Relaxed structures: Fe2As

The amount of Ge in Fe2As was varied, by putting it in place of one As atom in cells of 24 and 12 atoms. In each cell the atoms and the lattice relaxed.

Ge substituting for As in Fe2As (P4/nmm), 12.5% Ge, spin-polarized, relaxed in PBE (VASP):
{"group": "I4mm", "cell": {"a": 7.34, "c": 11.609}, "sites": [["As", "2a", 0, 0, 0.8848], ["As", "4b", 0, 0.5, 0.3833], ["As", "8c", 0.2464, 0.2464, 0.6161], ["Fe", "2a", 0, 0, 0.0967], ["Fe", "2a", 0, 0, 0.5943], ["Fe", "4b", 0, 0.5, 0.0929], ["Fe", "8c", 0.2448, 0.2448, 0.4063], ["Fe", "8d", 0, 0.2499, 0.7521], ["Fe", "8d", 0, 0.2505, 0.2473], ["Ge", "2a", 0, 0, 0.3848]]}

Ge substituting for As in Fe2As (P4/nmm), 25% Ge, spin-polarized, relaxed in PBE (VASP):
12
Lattice="-3.6574 3.6574 0 3.6574 3.6574 0 0 -3.6574 -5.8367" pbc="T T T"
As 0 1.829 -4.272
Ge 0 -1.829 -4.239
Fe -1.829 0 -4.016
Fe 1.829 0 -4.016
Fe 0 1.829 -1.808
Fe 0 5.486 -1.813
As -1.829 3.657 -1.578
As 1.829 3.657 -1.578
Fe 0 0 -0.007
Fe -1.828 1.829 -0.007
Fe 1.828 1.829 -0.007
Fe 0 3.657 -0.007

Ge substituting for As in Fe2As (P4/nmm), 25% Ge, spin-polarized, relaxed in r2SCAN (VASP) (doubtful):
12
Lattice="-3.7604 3.7604 0 3.7604 3.7604 0 0 -3.7604 -5.8685" pbc="T T T"
Ge 0 -1.88 -4.206
Fe -1.88 0 -4.181
Fe 1.88 0 -4.181
As 0 1.88 -4.182
Fe 0 1.88 -1.655
As -1.88 3.76 -1.679
As 1.88 3.76 -1.679
Fe 0 5.641 -1.705
Fe 0 3.77 -0.001
Fe -1.871 5.641 -0.001
Fe 1.871 5.641 -0.001
Fe 0 7.511 -0.001
